Relaxed structures: TlCl

In TlCl, every Cl atom was replaced by F, Br or I. Each began in the structure of TlCl, and the atoms and the lattice relaxed within its symmetry.

TlCl (F-43m), relaxed in r2SCAN (GPAW):
{"group": "F-43m", "cell": {"a": 7.11}, "sites": [["Cl", "4d", 0.25, 0.25, 0.75], ["Tl", "4a", 0, 0, 0]]}

TlF (F-43m), unstable to distortion according to a learned potential, relaxed in PBE (VASP):
{"group": "F-43m", "cell": {"a": 6.147}, "sites": [["F", "4d", 0.25, 0.25, 0.75], ["Tl", "4a", 0, 0, 0]]}

TlF (F-43m), unstable to distortion according to a learned potential, relaxed in PBEsol (Quantum ESPRESSO):
{"group": "F-43m", "cell": {"a": 5.995}, "sites": [["F", "4d", 0.25, 0.25, 0.75], ["Tl", "4a", 0, 0, 0]]}

TlF (F-43m), unstable to distortion according to a learned potential, relaxed in r2SCAN (GPAW):
{"group": "F-43m", "cell": {"a": 6.022}, "sites": [["F", "4d", 0.25, 0.25, 0.75], ["Tl", "4a", 0, 0, 0]]}

TlBr (F-43m), relaxed in PBE (VASP):
{"group": "F-43m", "cell": {"a": 7.499}, "sites": [["Br", "4d", 0.25, 0.25, 0.75], ["Tl", "4a", 0, 0, 0]]}

TlBr (F-43m), relaxed in PBEsol (Quantum ESPRESSO):
{"group": "F-43m", "cell": {"a": 7.309}, "sites": [["Br", "4d", 0.25, 0.25, 0.75], ["Tl", "4a", 0, 0, 0]]}

TlBr (F-43m), relaxed in r2SCAN (GPAW):
{"group": "F-43m", "cell": {"a": 7.42}, "sites": [["Br", "4d", 0.25, 0.25, 0.75], ["Tl", "4a", 0, 0, 0]]}

TlI (F-43m), unstable to distortion according to a learned potential, relaxed in PBE (VASP):
{"group": "F-43m", "cell": {"a": 7.942}, "sites": [["I", "4d", 0.25, 0.25, 0.75], ["Tl", "4a", 0, 0, 0]]}

TlI (F-43m), unstable to distortion according to a learned potential, relaxed in PBEsol (Quantum ESPRESSO):
{"group": "F-43m", "cell": {"a": 7.73}, "sites": [["I", "4d", 0.25, 0.25, 0.75], ["Tl", "4a", 0, 0, 0]]}

TlI (F-43m), unstable to distortion according to a learned potential, relaxed in r2SCAN (GPAW):
{"group": "F-43m", "cell": {"a": 7.879}, "sites": [["I", "4d", 0.25, 0.25, 0.75], ["Tl", "4a", 0, 0, 0]]}

TlBr (F-43m), held on the lattice of TlCl, relaxed in PBE (VASP) (doubtful):
{"group": "F-43m", "cell": {"a": 7.198}, "sites": [["Br", "4d", 0.25, 0.25, 0.75], ["Tl", "4a", 0, 0, 0]]}

TlBr (F-43m), held on the lattice of TlCl, relaxed in PBEsol (Quantum ESPRESSO):
{"group": "F-43m", "cell": {"a": 7.027}, "sites": [["Br", "4d", 0.25, 0.25, 0.75], ["Tl", "4a", 0, 0, 0]]}

TlBr (F-43m), held on the lattice of TlCl, relaxed in r2SCAN (GPAW):
{"group": "F-43m", "cell": {"a": 7.11}, "sites": [["Br", "4d", 0.25, 0.25, 0.75], ["Tl", "4a", 0, 0, 0]]}
